Relaxed structures: FeZnO3

In FeZnO3, one Zn atom in 8 was replaced by Cu, Cd or Hg. All runs used one cell of 40 atoms, in which the atoms and the lattice relaxed.

Cu substituting for Zn in FeZnO3 (R-3), 1 in 8, spin-polarized, relaxed in r2SCAN (doubtful):
{"group": "R3", "cell": {"a": 10.012, "c": 13.677}, "sites": [["Cu", "3a", 0, 0, 0.8498], ["Fe", "3a", 0, 0, 0.3501], ["Fe", "3a", 0, 0, 0.6449], ["Fe", "9b", 0.0028, 0.5039, 0.3498], ["Fe", "9b", 0.0034, 0.5014, 0.6543], ["O", "9b", 0.0038, 0.1756, 0.923], ["O", "9b", 0.0075, 0.8522, 0.7519], ["O", "9b", 0.0085, 0.3549, 0.741], ["O", "9b", 0.0136, 0.6667, 0.5925], ["O", "9b", 0.0138, 0.8256, 0.0789], ["O", "9b", 0.0287, 0.1863, 0.5832], ["O", "9b", 0.1701, 0.022, 0.253], ["O", "9b", 0.1754, 0.6942, 0.0789], ["Zn", "3a", 0, 0, 0.1356], ["Zn", "9b", 0.0017, 0.4984, 0.8637], ["Zn", "9b", 0.0044, 0.5024, 0.1363]]}

Cu substituting for Zn in FeZnO3 (R-3), 1 in 8, spin-polarized, relaxed in PBEsol (doubtful):
{"group": "R3", "cell": {"a": 9.776, "c": 13.62}, "sites": [["Cu", "3a", 0, 0, 0.8628], ["Fe", "3a", 0, 0, 0.3403], ["Fe", "3a", 0, 0, 0.6592], ["Fe", "9b", 0.0012, 0.5006, 0.6595], ["Fe", "9b", 0.1664, 0.3342, 0.6739], ["O", "9b", 0.0068, 0.8186, 0.0767], ["O", "9b", 0.0068, 0.3189, 0.0766], ["O", "9b", 0.0149, 0.8549, 0.7418], ["O", "9b", 0.0209, 0.1743, 0.5906], ["O", "9b", 0.0222, 0.674, 0.5902], ["O", "9b", 0.1543, 0.4821, 0.5915], ["O", "9b", 0.1604, 0.0149, 0.2573], ["O", "9b", 0.1734, 0.1526, 0.4093], ["Zn", "3a", 0, 0, 0.134], ["Zn", "9b", 0.0001, 0.5006, 0.8657], ["Zn", "9b", 0.1669, 0.832, 0.4681]]}

Cd substituting for Zn in FeZnO3 (R-3), 1 in 8, spin-polarized, relaxed in r2SCAN (doubtful: the cells may differ in a second way, such as a distortion that only some of them made, so their differences needn't come from the stated change):
{"group": "R3", "cell": {"a": 10.08, "c": 13.858}, "sites": [["Cd", "3a", 0, 0, 0.8648], ["Fe", "3a", 0, 0, 0.3484], ["Fe", "3a", 0, 0, 0.6445], ["Fe", "9b", 0.0021, 0.4983, 0.3474], ["Fe", "9b", 0.1679, 0.831, 0.9909], ["O", "9b", 0.0063, 0.1567, 0.5818], ["O", "9b", 0.0114, 0.8548, 0.735], ["O", "9b", 0.0121, 0.3347, 0.7488], ["O", "9b", 0.021, 0.8295, 0.08], ["O", "9b", 0.0354, 0.6896, 0.5858], ["O", "9b", 0.1407, 0.4663, 0.5967], ["O", "9b", 0.1668, 0.0173, 0.2545], ["O", "9b", 0.1726, 0.6904, 0.0761], ["Zn", "3a", 0, 0, 0.1362], ["Zn", "9b", 0.0002, 0.5058, 0.136], ["Zn", "9b", 0.0055, 0.5083, 0.8652]]}

Hg substituting for Zn in FeZnO3 (R-3), 1 in 8, spin-polarized, relaxed in r2SCAN (doubtful: the cells may differ in a second way, such as a distortion that only some of them made, so their differences needn't come from the stated change):
{"group": "R3", "cell": {"a": 10.102, "c": 13.852}, "sites": [["Fe", "3a", 0, 0, 0.3512], ["Fe", "3a", 0, 0, 0.6454], ["Fe", "9b", 0.0015, 0.5004, 0.347], ["Fe", "9b", 0.1687, 0.3384, 0.9911], ["Hg", "3a", 0, 0, 0.8647], ["O", "9b", 0.0058, 0.3565, 0.7462], ["O", "9b", 0.0079, 0.8411, 0.741], ["O", "9b", 0.0098, 0.6558, 0.5885], ["O", "9b", 0.0119, 0.8271, 0.0727], ["O", "9b", 0.0301, 0.1839, 0.5834], ["O", "9b", 0.1362, 0.4677, 0.5937], ["O", "9b", 0.1642, 0.0164, 0.2566], ["O", "9b", 0.1753, 0.6938, 0.0806], ["Zn", "3a", 0, 0, 0.1363], ["Zn", "9b", 0.001, 0.4969, 0.8655], ["Zn", "9b", 0.0068, 0.5041, 0.1346]]}

Hg substituting for Zn in FeZnO3 (R-3), 1 in 8, spin-polarized, relaxed in PBEsol (doubtful):
{"group": "R3", "cell": {"a": 9.856, "c": 13.783}, "sites": [["Fe", "3a", 0, 0, 0.341], ["Fe", "3a", 0, 0, 0.6571], ["Fe", "9b", 0.0035, 0.5016, 0.3401], ["Fe", "9b", 0.1679, 0.3376, 0.9952], ["Hg", "3a", 0, 0, 0.8728], ["O", "9b", 0.0062, 0.8196, 0.0732], ["O", "9b", 0.0068, 0.3193, 0.0776], ["O", "9b", 0.0087, 0.8476, 0.7366], ["O", "9b", 0.0207, 0.1714, 0.5901], ["O", "9b", 0.0236, 0.6729, 0.5897], ["O", "9b", 0.1317, 0.4596, 0.5918], ["O", "9b", 0.1571, 0.0123, 0.2592], ["O", "9b", 0.1728, 0.1511, 0.4107], ["Zn", "3a", 0, 0, 0.1333], ["Zn", "9b", 0.0009, 0.5014, 0.8676], ["Zn", "9b", 0.0037, 0.5021, 0.1334]]}
